Relaxed structures: ZrSnS4

The amount of Sb in ZrSnS4 was varied, by putting it in place of one S atom (site 3 of 4) in cells of 54, 24 and 6 atoms. In each cell the atoms and the lattice relaxed.

ZrSnS4 (P3m1), relaxed in PBE+D3(BJ) (VASP):
{"group": "P3m1", "cell": {"a": 3.651, "c": 11.624}, "sites": [["S", "1a", 0, 0, 0.751], ["S", "1b", "1/3", "2/3", 0.0015], ["S", "1b", "1/3", "2/3", 0.4958], ["S", "1c", "2/3", "1/3", 0.2516], ["Sn", "1c", "2/3", "1/3", 0.6235], ["Zr", "1a", 0, 0, 0.1266]]}

ZrSnS4 (P3m1), relaxed in LDA (ABINIT):
{"group": "P3m1", "cell": {"a": 3.615, "c": 11.485}, "sites": [["S", "1a", 0, 0, 0.7509], ["S", "1b", "1/3", "2/3", 0.0018], ["S", "1b", "1/3", "2/3", 0.4942], ["S", "1c", "2/3", "1/3", 0.2528], ["Sn", "1c", "2/3", "1/3", 0.6227], ["Zr", "1a", 0, 0, 0.1275]]}

ZrSnS4 (P3m1), relaxed in r2SCAN+rVV10 (VASP):
{"group": "P3m1", "cell": {"a": 3.666, "c": 11.89}, "sites": [["S", "1a", 0, 0, 0.7464], ["S", "1b", "1/3", "2/3", 0.0048], ["S", "1b", "1/3", "2/3", 0.5005], ["S", "1c", "2/3", "1/3", 0.2482], ["Sn", "1c", "2/3", "1/3", 0.6235], ["Zr", "1a", 0, 0, 0.1266]]}

Sb substituting for S (site 3 of 4) in ZrSnS4 (P3m1), 2.78% Sb, spin-polarized, relaxed in PBE+D3(BJ) (VASP):
{"group": "R3m", "cell": {"a": 10.955, "c": 34.981}, "sites": [["S", "3a", 0, 0, 0.1672], ["S", "3a", 0, 0, 0.3326], ["S", "3a", 0, 0, 0.5009], ["S", "3a", 0, 0, 0.6667], ["S", "3a", 0, 0, 0.8351], ["S", "9b", 0.1084, 0.2168, 0.5826], ["S", "9b", 0.11, 0.555, 0.9162], ["S", "9b", 0.1101, 0.5551, 0.5818], ["S", "9b", 0.2208, 0.4417, 0.7496], ["S", "9b", 0.2221, 0.111, 0.7499], ["S", "9b", 0.2221, 0.111, 0.4161], ["S", "18c", 0.0009, 0.3306, 0.999], ["S", "18c", 0.0021, 0.3342, 0.1681], ["Sb", "3a", 0, 0, 0.0142], ["Sn", "9b", 0.11, 0.555, 0.7919], ["Sn", "9b", 0.1108, 0.2217, 0.7927], ["Sn", "9b", 0.1109, 0.5554, 0.1253], ["Zr", "9b", 0.2197, 0.4393, 0.6208], ["Zr", "9b", 0.2212, 0.1106, 0.291], ["Zr", "9b", 0.2218, 0.4435, 0.2922]]}

Sb substituting for S (site 3 of 4) in ZrSnS4 (P3m1), 6.25% Sb, relaxed in PBE+D3(BJ) (VASP):
{"group": "P3m1", "cell": {"a": 7.298, "c": 11.733}, "sites": [["S", "1a", 0, 0, 0.4985], ["S", "1b", "1/3", "2/3", 0.7512], ["S", "1c", "2/3", "1/3", 0.2586], ["S", "3d", 0.0062, 0.5031, 0.4956], ["S", "3d", 0.168, 0.336, 0.2534], ["S", "3d", 0.3381, 0.1691, 0.7499], ["S", "3d", 0.5012, 0.0024, 0.0043], ["Sb", "1a", 0, 0, 0.9578], ["Sn", "1c", "2/3", "1/3", 0.6174], ["Sn", "3d", 0.1668, 0.3337, 0.6247], ["Zr", "1b", "1/3", "2/3", 0.1225], ["Zr", "3d", 0.338, 0.169, 0.1368]]}

Sb substituting for S (site 3 of 4) in ZrSnS4 (P3m1), 25% Sb, relaxed in PBE+D3(BJ) (VASP):
6
Lattice="3.6015 0 0 -1.8007 3.1189 0 0 0 12.4626" pbc="T T T"
Zr 1.801 1.04 1.95
S 0 2.079 3.348
S 0 0 6.174
Sn 0 2.079 7.676
S 1.801 1.04 9.187
Sb 0 0 12.168

Sb substituting for S (site 3 of 4) in ZrSnS4 (P3m1), 25% Sb, relaxed in LDA (ABINIT):
6
Lattice="3.5692 0 0 -1.7846 3.0911 0 0 0 12.3223" pbc="T T T"
Zr 1.785 1.03 1.932
S 0 2.061 3.317
S 0 0 6.09
Sn 0 2.061 7.584
S 1.785 1.03 9.084
Sb 0 0 12.039

Sb substituting for S (site 3 of 4) in ZrSnS4 (P3m1), 25% Sb, relaxed in r2SCAN+rVV10 (VASP):
6
Lattice="3.6244 0 0 -1.8122 3.1389 0 0 0 12.8613" pbc="T T T"
Zr 1.812 1.046 2.033
S 0 2.093 3.42
S 0 0 6.417
Sn 0 2.093 7.895
S 1.812 1.046 9.374
Sb 0 0 12.66
